Relaxed structures: In5GaSe4S2

In In5GaSe4S2, one S atom in 6 (site 2 of 2) was replaced by P or Cl. All runs used one cell of 36 atoms, in which the atoms and the lattice relaxed.

In5GaSe4S2 (P3m1), relaxed in r2SCAN+D4:
{"group": "P3m1", "cell": {"a": 3.93, "c": 24.979}, "sites": [["Ga", "1b", "1/3", "2/3", 0.6716], ["In", "1a", 0, 0, 0.1111], ["In", "1a", 0, 0, 0.9994], ["In", "1b", "1/3", "2/3", 0.7766], ["In", "1c", "2/3", "1/3", 0.3344], ["In", "1c", "2/3", "1/3", 0.4459], ["S", "1a", 0, 0, 0.8218], ["S", "1c", "2/3", "1/3", 0.1567], ["Se", "1a", 0, 0, 0.6282], ["Se", "1b", "1/3", "2/3", 0.2818], ["Se", "1b", "1/3", "2/3", 0.4987], ["Se", "1c", "2/3", "1/3", 0.9469]]}

In5GaSe4S2 (P3m1), relaxed in HSE06+D3(BJ):
{"group": "P3m1", "cell": {"a": 3.888, "c": 24.181}, "sites": [["Ga", "1b", "1/3", "2/3", 0.6701], ["In", "1a", 0, 0, 0.1127], ["In", "1a", 0, 0, 0.9983], ["In", "1b", "1/3", "2/3", 0.7779], ["In", "1c", "2/3", "1/3", 0.3331], ["In", "1c", "2/3", "1/3", 0.4471], ["S", "1a", 0, 0, 0.8247], ["S", "1c", "2/3", "1/3", 0.1596], ["Se", "1a", 0, 0, 0.6251], ["Se", "1b", "1/3", "2/3", 0.2788], ["Se", "1b", "1/3", "2/3", 0.5017], ["Se", "1c", "2/3", "1/3", 0.9441]]}

P substituting for S (site 2 of 2) in In5GaSe4S2 (P3m1), 1 in 6, spin-polarized, relaxed in r2SCAN+D3(BJ):
{"group": "P31m", "cell": {"a": 6.834, "c": 24.557}, "sites": [["Ga", "3c", 0, 0.3334, 0.3287], ["In", "1a", 0, 0, 0.5547], ["In", "1a", 0, 0, 0.6678], ["In", "2b", "1/3", "2/3", 0.5558], ["In", "2b", "1/3", "2/3", 0.6692], ["In", "3c", 0, 0.3334, 0.222], ["In", "3c", 0, 0.6628, 0.9993], ["In", "3c", 0, 0.667, 0.8852], ["P", "1a", 0, 0, 0.8422], ["S", "2b", "1/3", "2/3", 0.8417], ["S", "3c", 0, 0.6668, 0.1765], ["Se", "1a", 0, 0, 0.0506], ["Se", "2b", "1/3", "2/3", 0.0534], ["Se", "3c", 0, 0.3311, 0.7218], ["Se", "3c", 0, 0.3344, 0.5022], ["Se", "3c", 0, 0.6667, 0.3725]]}

P substituting for S (site 2 of 2) in In5GaSe4S2 (P3m1), 1 in 6, spin-polarized, relaxed in rVV10 (doubtful):
{"group": "P31m", "cell": {"a": 6.989, "c": 24.345}, "sites": [["Ga", "3c", 0, 0.3334, 0.3298], ["In", "1a", 0, 0, 0.5531], ["In", "1a", 0, 0, 0.6691], ["In", "2b", "1/3", "2/3", 0.554], ["In", "2b", "1/3", "2/3", 0.6704], ["In", "3c", 0, 0.3334, 0.22], ["In", "3c", 0, 0.6643, 0.0012], ["In", "3c", 0, 0.6757, 0.8841], ["P", "1a", 0, 0, 0.8359], ["S", "2b", "1/3", "2/3", 0.8423], ["S", "3c", 0, 0.6668, 0.1737], ["Se", "1a", 0, 0, 0.0547], ["Se", "2b", "1/3", "2/3", 0.0564], ["Se", "3c", 0, 0.3315, 0.7244], ["Se", "3c", 0, 0.3341, 0.4991], ["Se", "3c", 0, 0.6667, 0.3751]]}

P substituting for S (site 2 of 2) in In5GaSe4S2 (P3m1), 1 in 6, spin-polarized, relaxed in r2SCAN+D4:
{"group": "P31m", "cell": {"a": 6.843, "c": 24.686}, "sites": [["Ga", "3c", 0, 0.3334, 0.3285], ["In", "1a", 0, 0, 0.5549], ["In", "1a", 0, 0, 0.6675], ["In", "2b", "1/3", "2/3", 0.556], ["In", "2b", "1/3", "2/3", 0.6689], ["In", "3c", 0, 0.3334, 0.2222], ["In", "3c", 0, 0.6629, 0.9992], ["In", "3c", 0, 0.6668, 0.8855], ["P", "1a", 0, 0, 0.8429], ["S", "2b", "1/3", "2/3", 0.8422], ["S", "3c", 0, 0.6668, 0.1771], ["Se", "1a", 0, 0, 0.0502], ["Se", "2b", "1/3", "2/3", 0.0529], ["Se", "3c", 0, 0.3313, 0.7212], ["Se", "3c", 0, 0.3344, 0.5027], ["Se", "3c", 0, 0.6667, 0.372]]}

P substituting for S (site 2 of 2) in In5GaSe4S2 (P3m1), 1 in 6, spin-polarized, relaxed in HSE06+D3(BJ):
{"group": "P31m", "cell": {"a": 6.769, "c": 23.895}, "sites": [["Ga", "3c", 0, 0.3334, 0.3303], ["In", "1a", 0, 0, 0.553], ["In", "1a", 0, 0, 0.668], ["In", "2b", "1/3", "2/3", 0.5549], ["In", "2b", "1/3", "2/3", 0.6705], ["In", "3c", 0, 0.3335, 0.2211], ["In", "3c", 0, 0.6632, 0.0001], ["In", "3c", 0, 0.6664, 0.8839], ["P", "1a", 0, 0, 0.8394], ["S", "2b", "1/3", "2/3", 0.839], ["S", "3c", 0, 0.6669, 0.1745], ["Se", "1a", 0, 0, 0.053], ["Se", "2b", "1/3", "2/3", 0.0556], ["Se", "3c", 0, 0.3296, 0.7241], ["Se", "3c", 0, 0.3353, 0.4996], ["Se", "3c", 0, 0.6668, 0.3754]]}

Cl substituting for S (site 2 of 2) in In5GaSe4S2 (P3m1), 1 in 6, spin-polarized, relaxed in r2SCAN+D3(BJ):
{"group": "P31m", "cell": {"a": 6.822, "c": 24.857}, "sites": [["Cl", "1a", 0, 0, 0.8428], ["Ga", "3c", 0, 0.3334, 0.3289], ["In", "1a", 0, 0, 0.553], ["In", "1a", 0, 0, 0.6648], ["In", "2b", "1/3", "2/3", 0.5534], ["In", "2b", "1/3", "2/3", 0.6654], ["In", "3c", 0, 0.3334, 0.2234], ["In", "3c", 0, 0.6412, 0.8905], ["In", "3c", 0, 0.6617, 0.0022], ["S", "2b", "1/3", "2/3", 0.84], ["S", "3c", 0, 0.6668, 0.1778], ["Se", "1a", 0, 0, 0.0517], ["Se", "2b", "1/3", "2/3", 0.0555], ["Se", "3c", 0, 0.3325, 0.7181], ["Se", "3c", 0, 0.3338, 0.5006], ["Se", "3c", 0, 0.6667, 0.3719]]}

Cl substituting for S (site 2 of 2) in In5GaSe4S2 (P3m1), 1 in 6, spin-polarized, relaxed in rVV10:
{"group": "P31m", "cell": {"a": 6.992, "c": 24.645}, "sites": [["Cl", "1a", 0, 0, 0.843], ["Ga", "3c", 0, 0.3334, 0.3302], ["In", "1a", 0, 0, 0.5509], ["In", "1a", 0, 0, 0.6657], ["In", "2b", "1/3", "2/3", 0.5516], ["In", "2b", "1/3", "2/3", 0.6666], ["In", "3c", 0, 0.3335, 0.2217], ["In", "3c", 0, 0.64, 0.8885], ["In", "3c", 0, 0.6639, 0.0045], ["S", "2b", "1/3", "2/3", 0.8366], ["S", "3c", 0, 0.6669, 0.1754], ["Se", "1a", 0, 0, 0.0559], ["Se", "2b", "1/3", "2/3", 0.0585], ["Se", "3c", 0, 0.3321, 0.7204], ["Se", "3c", 0, 0.3341, 0.4976], ["Se", "3c", 0, 0.6668, 0.3745]]}

Cl substituting for S (site 2 of 2) in In5GaSe4S2 (P3m1), 1 in 6, spin-polarized, relaxed in r2SCAN+D4:
{"group": "P31m", "cell": {"a": 6.831, "c": 24.988}, "sites": [["Cl", "1a", 0, 0, 0.8431], ["Ga", "3c", 0, 0.3334, 0.3287], ["In", "1a", 0, 0, 0.553], ["In", "1a", 0, 0, 0.6644], ["In", "2b", "1/3", "2/3", 0.5535], ["In", "2b", "1/3", "2/3", 0.665], ["In", "3c", 0, 0.3334, 0.2237], ["In", "3c", 0, 0.6415, 0.8908], ["In", "3c", 0, 0.6615, 0.0021], ["S", "2b", "1/3", "2/3", 0.8407], ["S", "3c", 0, 0.6668, 0.1784], ["Se", "1a", 0, 0, 0.0512], ["Se", "2b", "1/3", "2/3", 0.0552], ["Se", "3c", 0, 0.3326, 0.7173], ["Se", "3c", 0, 0.3338, 0.501], ["Se", "3c", 0, 0.6667, 0.3714]]}
